Relaxed structures: Al2TeSe

Biaxial strain was applied to a sheet of Al2TeSe in its plane. Positive strain is tensile. Only the atoms relaxed in the strained cells.

A sheet of Al2TeSe, relaxed in LAK (VASP):
12
Lattice="10.4974 -0.002 0 -0.7544 3.9095 0 0 0 18.2863" pbc="T T F"
Te 5.237 3.038 6.525
Se 2.178 0.42 6.732
Se 9.044 1.745 6.774
Al 10.496 -0.002 7.825
Al 6.832 1.318 7.823
Al 2.877 2.583 7.794
Al 0.059 0.011 10.412
Al 6.759 1.304 10.412
Al 2.887 2.585 10.383
Se 2.24 0.432 11.458
Te 5.173 3.026 11.697
Te 9.044 1.745 11.756

A sheet of Al2TeSe, -1% biaxial strain in its plane, relaxed in PBEsol (VASP):
12
Lattice="10.1641 -0.0047 0 -0.7315 3.7908 0 0 0 18.2863" pbc="T T F"
Te 5.071 2.944 6.496
Se 2.108 0.407 6.658
Se 8.756 1.69 6.705
Al 6.619 1.277 7.846
Al 2.778 2.502 7.796
Al 9.429 3.785 7.835
Al 0.051 0.01 10.407
Al 6.558 1.265 10.412
Al 2.787 2.504 10.366
Se 2.175 0.42 11.524
Te 5.005 2.932 11.734
Te 8.76 1.69 11.814

A sheet of Al2TeSe, +1% biaxial strain in its plane, relaxed in PBEsol (VASP):
12
Lattice="10.3695 -0.0048 0 -0.7462 3.8674 0 0 0 18.2863" pbc="T T F"
Te 5.169 3.003 6.544
Se 2.15 0.415 6.69
Se 8.937 1.724 6.741
Al 0 0 7.837
Al 6.76 1.304 7.844
Al 2.824 2.551 7.799
Al 0.061 0.012 10.407
Al 6.691 1.291 10.406
Al 2.834 2.553 10.368
Se 2.218 0.428 11.498
Te 5.105 2.991 11.686
Te 8.938 1.725 11.772

A sheet of Al2TeSe, +2% biaxial strain in its plane, relaxed in PBEsol (VASP):
12
Lattice="10.4721 -0.0049 0 -0.7536 3.9057 0 0 0 18.2863" pbc="T T F"
Te 5.219 3.033 6.567
Se 2.171 0.419 6.707
Se 9.027 1.742 6.76
Al 0.002 0 7.838
Al 6.83 1.318 7.843
Al 2.848 2.575 7.8
Al 0.066 0.013 10.408
Al 6.757 1.304 10.404
Al 2.858 2.577 10.368
Se 2.239 0.432 11.482
Te 5.155 3.02 11.663
Te 9.027 1.742 11.752

A sheet of Al2TeSe, +2% biaxial strain in its plane, relaxed in LAK (VASP):
12
Lattice="10.7078 -0.0021 0 -0.7695 3.988 0 0 0 18.2863" pbc="T T F"
Te 5.341 3.099 6.566
Se 2.219 0.428 6.764
Se 9.226 1.78 6.809
Al 0.001 0 7.828
Al 6.974 1.346 7.821
Al 2.928 2.633 7.795
Al 0.068 0.013 10.414
Al 6.895 1.331 10.409
Al 2.94 2.635 10.383
Se 2.285 0.441 11.428
Te 9.227 1.78 11.719
Te 5.277 3.086 11.656
